Hf2TiN2 (C2/m)

The starting structure is a calculated one from the Alexandria database (agm005817636).

Structure relaxed by r2SCAN in our DFT code. Also run on that structure: the hybrid HSE06 (our DFT code). Relaxed separately: PBEsol (our DFT code) and the machine-learned potential PET-OMat-S.

Computing times, on virtual CPUs of a shared AMD EPYC server
Method | k-points | One run
r2SCAN (our DFT code) | 8×8×6 | 2.4 min on 1 CPU
r2SCAN (VASP) | 8×8×6 | not given
PBEsol (our DFT code) | 8×8×6 | 93 s on 1 CPU
r2SCAN+SOC (our DFT code) | 8×8×6 | 1.7 min on 4 CPUs
MS1 (VASP) | 8×8×6 | not given
HSE06 (our DFT code) | 8×8×6 | 92 s on 8 CPUs
PET-OMat-S | n/a | under 1 s on 1 CPU
PBEsol+DMFT (w2dynamics) | 8×8×6 | not given
One run is the wall time to compute the 10-atom cell from scratch, at fixed geometry with those k-points, plus any analysis of its bands, orbitals and charges, which differs between methods. DMFT's k-points and times are for primitive cells, which can have fewer atoms, and one run covers its bands and all the iterations of its loop.

HSE06 tends to make a metal's bands too wide and its moments too large, so a GGA is often nearer to measurement. The density of states is a broadened average over interpolated bands, and can be 20% or more from the value at the Fermi level itself.

The crystal is monoclinic (C2/m). Its primitive cell in fractional coordinates:
a, b, c = 5.529, 5.529, 6.152 Å; α, β, γ = 111.77°, 111.77°, 49.34°
N 0.1696 0.1696 0.0857
N 0.8304 0.8304 0.9143
N 0.4941 0.4941 0.7496
N 0.5059 0.5059 0.2504
Ti 0.3528 0.3528 0.397
Ti 0.6472 0.6472 0.603
Hf 0.0179 0.0179 0.2657
Hf 0.9821 0.9821 0.7343
Hf 0.3258 0.3258 0.8956
Hf 0.6742 0.6742 0.1044

Formation energy (eV/atom): r2SCAN gives −1.617, PBEsol gives −1.606, PET-OMat-S gives −1.525
Volume per atom (Å³): r2SCAN gives 13.03, PBEsol gives 12.82, PET-OMat-S gives 13.15
Bulk modulus (GPa): PBEsol gives 218, PET-OMat-S gives 199
Density of states at E_F (states/eV per atom): r2SCAN gives 0.39, HSE06 gives 0.27, PBEsol gives 0.44
Shear modulus (GPa): PBEsol gives 127, PET-OMat-S gives 110
Debye temperature from elasticity (K): PBEsol gives 476, PET-OMat-S gives 446

It has no band gap in r2SCAN, and the states at the Fermi level are mainly Hf d and Ti d. It has none in HSE06 either. Dynamical mean-field theory (PBEsol+DMFT in w2dynamics; U = 4.6 eV and J = 0.57 eV on Ti d; a static U of 6 eV on N p) describes the paramagnet at 600 K. Such results depend on U and J, and some true Mott insulators stay metals. The paramagnet is a Fermi liquid. It has a mass enhancement of 1.1 and no large unscreened d moment.

At 0 K, PBEsol finds no imaginary vibration at the zone centre.